Relaxed structures: LiIO3

One point defect at a time was put into LiIO3: I vacancy; F interstitial. The perfect cell has 30 atoms. Its lattice was held, and the atoms relaxed.

A neutral I vacancy in LiIO3 (P3), 30-atom cell, spin-polarized, relaxed in r2SCAN (VASP):
{"group": "R3", "cell": {"a": 9.455, "c": 15.308}, "sites": [["I", "3a", 0, 0, 0.1717], ["I", "3a", 0, 0, 0.8414], ["I", "9b", 0.0029, 0.3563, 0.9928], ["Li", "9b", 0.0216, 0.6773, 0.6357], ["Li", "9b", 0.1999, 0.7483, 0.1235], ["O", "9b", 0.0618, 0.5225, 0.706], ["O", "9b", 0.0726, 0.5214, 0.3773], ["O", "9b", 0.0978, 0.5316, 0.0645], ["O", "9b", 0.1867, 0.4074, 0.2458], ["O", "9b", 0.1966, 0.1002, 0.2287], ["O", "9b", 0.1995, 0.094, 0.8953]]}

A neutral I vacancy in LiIO3 (P3), 30-atom cell, spin-polarized, relaxed in PBEsol (VASP):
{"group": "R3", "cell": {"a": 9.36, "c": 15.183}, "sites": [["I", "3a", 0, 0, 0.1702], ["I", "3a", 0, 0, 0.8391], ["I", "9b", 0.0169, 0.3337, 0.3241], ["Li", "9b", 0.0088, 0.6731, 0.6401], ["Li", "9b", 0.2038, 0.7505, 0.1223], ["O", "9b", 0.0692, 0.527, 0.7088], ["O", "9b", 0.0765, 0.5274, 0.3797], ["O", "9b", 0.0975, 0.532, 0.0613], ["O", "9b", 0.1881, 0.4138, 0.244], ["O", "9b", 0.2008, 0.1023, 0.2289], ["O", "9b", 0.2038, 0.0921, 0.8948]]}

A neutral F interstitial in LiIO3 (P3), 30-atom cell, spin-polarized, relaxed in r2SCAN (VASP):
31
Lattice="-5.1027 0 -5.4589 -5.1027 4.7276 2.7295 5.1027 4.7276 -2.7295" pbc="T T T"
O -0.714 4.235 -6.614
I -2.378 6.277 -5.669
I -4.84 3.152 -5.512
O -3.291 7.746 -5.16
O -3.284 5.022 -4.665
O 0.506 6.101 -4.567
O -3.345 1.357 -4.303
F 2.038 4.2 -4.188
O -0.707 3.404 -3.977
O -5.698 3.477 -3.946
O -5.896 6.235 -3.296
Li -1.947 4.62 -3.173
Li 0.64 4.456 -2.89
O -1.469 6.442 -2.852
Li -9.658 4.685 -2.805
I -4.994 7.739 -2.813
Li 3.157 4.47 -2.696
I -0.2 7.727 -2.727
Li -4.678 4.646 -2.591
Li -7.165 4.798 -2.63
I -2.951 1.649 -2.528
O -3.125 3.443 -2.374
O 1.805 2.948 -1.905
O 1.978 5.907 -1.824
O -3.815 5.952 -1.296
O -6.046 4.234 -1.094
O -0.521 4.352 -1.149
O -0.638 8.264 -1.061
O -0.554 1.625 -0.546
I -2.582 6.181 -0.01
O -3.163 4.925 1.138

A neutral F interstitial in LiIO3 (P3), 30-atom cell, spin-polarized, relaxed in PBEsol (VASP):
31
Lattice="-5.0611 0 -5.4039 -5.0611 4.68 2.702 5.0611 4.68 -2.702" pbc="T T T"
O -0.741 4.277 -6.493
I -2.363 6.222 -5.539
I -4.869 3.102 -5.449
O -3.27 7.718 -5.007
O -3.283 4.967 -4.542
O 0.585 5.994 -4.395
O -3.34 1.298 -4.257
F 2.131 4.152 -4.278
O -0.701 3.314 -3.884
O -5.753 3.378 -3.858
O -5.883 6.177 -3.345
Li -1.907 4.563 -3.041
O -1.433 6.4 -2.914
Li 0.66 4.433 -2.848
Li -9.586 4.661 -2.766
I -4.957 7.661 -2.786
Li -4.609 4.607 -2.665
I -0.117 7.65 -2.719
Li 3.144 4.479 -2.647
Li -7.109 4.706 -2.647
I -2.84 1.601 -2.505
O -3.125 3.39 -2.308
O 1.804 2.945 -1.958
O 1.898 5.882 -1.758
O -3.721 5.93 -1.428
O -5.922 4.266 -1.062
O -0.623 4.34 -1.118
O -0.602 8.079 -1.005
O -0.664 1.58 -0.588
I -2.527 6.124 -0.064
O -3.212 4.86 1.053
